Relaxed structures: HgZn4S4Se

In HgZn4S4Se, one Hg atom in 4 was replaced by Ga or Cd. All runs used one cell of 40 atoms, in which the atoms and the lattice relaxed.

HgZn4S4Se (R3m), relaxed in r2SCAN:
{"group": "R3m", "cell": {"a": 3.909, "c": 48.452}, "sites": [["Hg", "3a", 0, 0, 0.8666], ["S", "3a", 0, 0, 0.0503], ["S", "3a", 0, 0, 0.3203], ["S", "3a", 0, 0, 0.5099], ["S", "3a", 0, 0, 0.7802], ["Se", "3a", 0, 0, 0.9206], ["Zn", "3a", 0, 0, 0.0022], ["Zn", "3a", 0, 0, 0.2723], ["Zn", "3a", 0, 0, 0.462], ["Zn", "3a", 0, 0, 0.7322]]}

HgZn4S4Se (R3m), relaxed in PBEsol:
{"group": "R3m", "cell": {"a": 3.885, "c": 48.09}, "sites": [["Hg", "3a", 0, 0, 0.1336], ["S", "3a", 0, 0, 0.2197], ["S", "3a", 0, 0, 0.4899], ["S", "3a", 0, 0, 0.6797], ["S", "3a", 0, 0, 0.9497], ["Se", "3a", 0, 0, 0.0796], ["Zn", "3a", 0, 0, 0.2679], ["Zn", "3a", 0, 0, 0.538], ["Zn", "3a", 0, 0, 0.7278], ["Zn", "3a", 0, 0, 0.9978]]}

HgZn4S4Se (R3m), relaxed in r2SCAN+D4:
{"group": "R3m", "cell": {"a": 3.892, "c": 48.297}, "sites": [["Hg", "3a", 0, 0, 0.8667], ["S", "3a", 0, 0, 0.0503], ["S", "3a", 0, 0, 0.3204], ["S", "3a", 0, 0, 0.5099], ["S", "3a", 0, 0, 0.7802], ["Se", "3a", 0, 0, 0.9206], ["Zn", "3a", 0, 0, 0.0022], ["Zn", "3a", 0, 0, 0.2724], ["Zn", "3a", 0, 0, 0.462], ["Zn", "3a", 0, 0, 0.7322]]}

HgZn4S4Se (R3m), relaxed in HSE06:
{"group": "R3m", "cell": {"a": 3.935, "c": 48.569}, "sites": [["Hg", "3a", 0, 0, 0.1338], ["S", "3a", 0, 0, 0.2194], ["S", "3a", 0, 0, 0.4894], ["S", "3a", 0, 0, 0.6798], ["S", "3a", 0, 0, 0.9497], ["Se", "3a", 0, 0, 0.0798], ["Zn", "3a", 0, 0, 0.2677], ["Zn", "3a", 0, 0, 0.5376], ["Zn", "3a", 0, 0, 0.7281], ["Zn", "3a", 0, 0, 0.9979]]}

Ga substituting for Hg in HgZn4S4Se (R3m), 1 in 4, spin-polarized, relaxed in r2SCAN (doubtful: the k-mesh, or the interpolation on it, may be too coarse):
{"group": "R3m", "cell": {"a": 7.783, "c": 48.638}, "sites": [["Ga", "3a", 0, 0, 0.1379], ["Hg", "9b", 0.0025, 0.5012, 0.1323], ["S", "3a", 0, 0, 0.22], ["S", "3a", 0, 0, 0.4903], ["S", "3a", 0, 0, 0.6795], ["S", "3a", 0, 0, 0.9496], ["S", "9b", 0.0007, 0.5003, 0.6796], ["S", "9b", 0.1668, 0.3335, 0.283], ["S", "9b", 0.1668, 0.3335, 0.553], ["S", "9b", 0.1727, 0.3453, 0.8231], ["Se", "3a", 0, 0, 0.0821], ["Se", "9b", 0.0008, 0.5004, 0.0788], ["Zn", "3a", 0, 0, 0.268], ["Zn", "3a", 0, 0, 0.538], ["Zn", "3a", 0, 0, 0.7273], ["Zn", "3a", 0, 0, 0.9976], ["Zn", "9b", 0.0004, 0.5002, 0.9977], ["Zn", "9b", 0.0079, 0.504, 0.7276], ["Zn", "9b", 0.1667, 0.3334, 0.6011], ["Zn", "9b", 0.1668, 0.3335, 0.8714]]}

Ga substituting for Hg in HgZn4S4Se (R3m), 1 in 4, spin-polarized, relaxed in PBEsol (doubtful: the k-mesh, or the interpolation on it, may be too coarse):
{"group": "R3m", "cell": {"a": 7.741, "c": 48.227}, "sites": [["Ga", "3a", 0, 0, 0.8626], ["Hg", "9b", 0.1678, 0.3356, 0.2007], ["S", "3a", 0, 0, 0.0505], ["S", "3a", 0, 0, 0.3206], ["S", "3a", 0, 0, 0.5099], ["S", "3a", 0, 0, 0.7801], ["S", "9b", 0.0001, 0.5, 0.0504], ["S", "9b", 0.0003, 0.5002, 0.7805], ["S", "9b", 0.0118, 0.5059, 0.5106], ["S", "9b", 0.1671, 0.3343, 0.6536], ["Se", "3a", 0, 0, 0.9171], ["Se", "9b", 0.1669, 0.3339, 0.2544], ["Zn", "3a", 0, 0, 0.0024], ["Zn", "3a", 0, 0, 0.2727], ["Zn", "3a", 0, 0, 0.4619], ["Zn", "3a", 0, 0, 0.732], ["Zn", "9b", 0, 0.5, 0.7322], ["Zn", "9b", 0.0004, 0.5002, 0.4621], ["Zn", "9b", 0.1669, 0.3339, 0.3355], ["Zn", "9b", 0.1703, 0.3406, 0.6056]]}

Ga substituting for Hg in HgZn4S4Se (R3m), 1 in 4, spin-polarized, relaxed in r2SCAN+D4 (doubtful: the k-mesh, or the interpolation on it, may be too coarse):
{"group": "R3m", "cell": {"a": 7.75, "c": 48.481}, "sites": [["Ga", "3a", 0, 0, 0.8621], ["Hg", "9b", 0.1678, 0.3356, 0.2011], ["S", "3a", 0, 0, 0.0504], ["S", "3a", 0, 0, 0.3205], ["S", "3a", 0, 0, 0.5097], ["S", "3a", 0, 0, 0.78], ["S", "9b", 0.0001, 0.5001, 0.7803], ["S", "9b", 0.0002, 0.5001, 0.0503], ["S", "9b", 0.0118, 0.5059, 0.5102], ["S", "9b", 0.167, 0.334, 0.6537], ["Se", "3a", 0, 0, 0.9178], ["Se", "9b", 0.1671, 0.3342, 0.2546], ["Zn", "3a", 0, 0, 0.0025], ["Zn", "3a", 0, 0, 0.2727], ["Zn", "3a", 0, 0, 0.462], ["Zn", "3a", 0, 0, 0.732], ["Zn", "9b", 0, 0.5, 0.7322], ["Zn", "9b", 0.0001, 0.5, 0.4619], ["Zn", "9b", 0.1668, 0.3337, 0.3357], ["Zn", "9b", 0.1708, 0.3416, 0.6058]]}

Ga substituting for Hg in HgZn4S4Se (R3m), 1 in 4, spin-polarized, relaxed in HSE06 (doubtful: differences from other cells or methods may come from unequal k-meshes, smearings or other settings):
{"group": "R3m", "cell": {"a": 7.852, "c": 48.638}, "sites": [["Ga", "3a", 0, 0, 0.3624], ["Hg", "9b", 0.1678, 0.3356, 0.7005], ["S", "3a", 0, 0, 0.0105], ["S", "3a", 0, 0, 0.2803], ["S", "3a", 0, 0, 0.5505], ["S", "3a", 0, 0, 0.8205], ["S", "9b", 0.0001, 0.5001, 0.5504], ["S", "9b", 0.0007, 0.5003, 0.2808], ["S", "9b", 0.0149, 0.5074, 0.0114], ["S", "9b", 0.1674, 0.3348, 0.1533], ["Se", "3a", 0, 0, 0.4161], ["Se", "9b", 0.0002, 0.5001, 0.4209], ["Zn", "3a", 0, 0, 0.2319], ["Zn", "3a", 0, 0, 0.5023], ["Zn", "3a", 0, 0, 0.7725], ["Zn", "3a", 0, 0, 0.9624], ["Zn", "9b", 0.0001, 0.5, 0.2324], ["Zn", "9b", 0.0014, 0.5007, 0.9624], ["Zn", "9b", 0.167, 0.334, 0.8353], ["Zn", "9b", 0.1698, 0.3397, 0.105]]}

Cd substituting for Hg in HgZn4S4Se (R3m), 1 in 4, relaxed in r2SCAN:
{"group": "R3m", "cell": {"a": 7.815, "c": 48.428}, "sites": [["Cd", "3a", 0, 0, 0.865], ["Hg", "9b", 0.1667, 0.3335, 0.2002], ["S", "3a", 0, 0, 0.0503], ["S", "3a", 0, 0, 0.3204], ["S", "3a", 0, 0, 0.51], ["S", "3a", 0, 0, 0.7803], ["S", "9b", 0.1667, 0.3334, 0.1136], ["S", "9b", 0.1667, 0.3334, 0.8434], ["S", "9b", 0.1667, 0.3334, 0.3836], ["S", "9b", 0.1669, 0.3337, 0.6536], ["Se", "3a", 0, 0, 0.9196], ["Se", "9b", 0.1669, 0.3337, 0.2541], ["Zn", "3a", 0, 0, 0.0023], ["Zn", "3a", 0, 0, 0.2723], ["Zn", "3a", 0, 0, 0.4621], ["Zn", "3a", 0, 0, 0.7323], ["Zn", "9b", 0.1667, 0.3334, 0.0655], ["Zn", "9b", 0.1667, 0.3335, 0.3355], ["Zn", "9b", 0.167, 0.3339, 0.7955], ["Zn", "9b", 0.1681, 0.3361, 0.6056]]}

Cd substituting for Hg in HgZn4S4Se (R3m), 1 in 4, relaxed in PBEsol:
{"group": "R3m", "cell": {"a": 7.767, "c": 48.071}, "sites": [["Cd", "3a", 0, 0, 0.6349], ["Hg", "9b", 0, 0.5, 0.6334], ["S", "3a", 0, 0, 0.1796], ["S", "3a", 0, 0, 0.4496], ["S", "3a", 0, 0, 0.7196], ["S", "3a", 0, 0, 0.9899], ["S", "9b", 0, 0.5, 0.7196], ["S", "9b", 0.0001, 0.5, 0.4497], ["S", "9b", 0.0003, 0.5002, 0.1797], ["S", "9b", 0.1668, 0.3337, 0.3231], ["Se", "3a", 0, 0, 0.5805], ["Se", "9b", 0.0003, 0.5002, 0.5794], ["Zn", "3a", 0, 0, 0.0379], ["Zn", "3a", 0, 0, 0.2278], ["Zn", "3a", 0, 0, 0.4978], ["Zn", "3a", 0, 0, 0.7678], ["Zn", "9b", 0.0001, 0.5, 0.7678], ["Zn", "9b", 0.0001, 0.5001, 0.4979], ["Zn", "9b", 0.0004, 0.5002, 0.0379], ["Zn", "9b", 0.0025, 0.5012, 0.2278]]}

Cd substituting for Hg in HgZn4S4Se (R3m), 1 in 4, relaxed in r2SCAN+D4:
{"group": "R3m", "cell": {"a": 7.782, "c": 48.271}, "sites": [["Cd", "3a", 0, 0, 0.635], ["Hg", "9b", 0.0002, 0.5001, 0.6331], ["S", "3a", 0, 0, 0.1796], ["S", "3a", 0, 0, 0.4496], ["S", "3a", 0, 0, 0.7197], ["S", "3a", 0, 0, 0.9901], ["S", "9b", 0.0001, 0.5, 0.7198], ["S", "9b", 0.0001, 0.5001, 0.4497], ["S", "9b", 0.0002, 0.5001, 0.99], ["S", "9b", 0.0004, 0.5002, 0.1797], ["Se", "3a", 0, 0, 0.5804], ["Se", "9b", 0.0004, 0.5002, 0.5792], ["Zn", "3a", 0, 0, 0.038], ["Zn", "3a", 0, 0, 0.2276], ["Zn", "3a", 0, 0, 0.4977], ["Zn", "3a", 0, 0, 0.7678], ["Zn", "9b", 0.0001, 0.5001, 0.7678], ["Zn", "9b", 0.0002, 0.5001, 0.4978], ["Zn", "9b", 0.0006, 0.5003, 0.0379], ["Zn", "9b", 0.0029, 0.5015, 0.2277]]}

Cd substituting for Hg in HgZn4S4Se (R3m), 1 in 4, relaxed in HSE06:
{"group": "R3m", "cell": {"a": 7.867, "c": 48.558}, "sites": [["Cd", "3a", 0, 0, 0.1349], ["Hg", "9b", 0.1667, 0.3335, 0.467], ["S", "3a", 0, 0, 0.2194], ["S", "3a", 0, 0, 0.4893], ["S", "3a", 0, 0, 0.6798], ["S", "3a", 0, 0, 0.9496], ["S", "9b", 0.0001, 0.5, 0.2194], ["S", "9b", 0.0001, 0.5, 0.9496], ["S", "9b", 0.0002, 0.5001, 0.6798], ["S", "9b", 0.1668, 0.3337, 0.8226], ["Se", "3a", 0, 0, 0.0804], ["Se", "9b", 0.0003, 0.5001, 0.0797], ["Zn", "3a", 0, 0, 0.2677], ["Zn", "3a", 0, 0, 0.5376], ["Zn", "3a", 0, 0, 0.7281], ["Zn", "3a", 0, 0, 0.9979], ["Zn", "9b", 0, 0.5, 0.2677], ["Zn", "9b", 0.0001, 0.5, 0.998], ["Zn", "9b", 0.0005, 0.5002, 0.5376], ["Zn", "9b", 0.0019, 0.501, 0.7281]]}
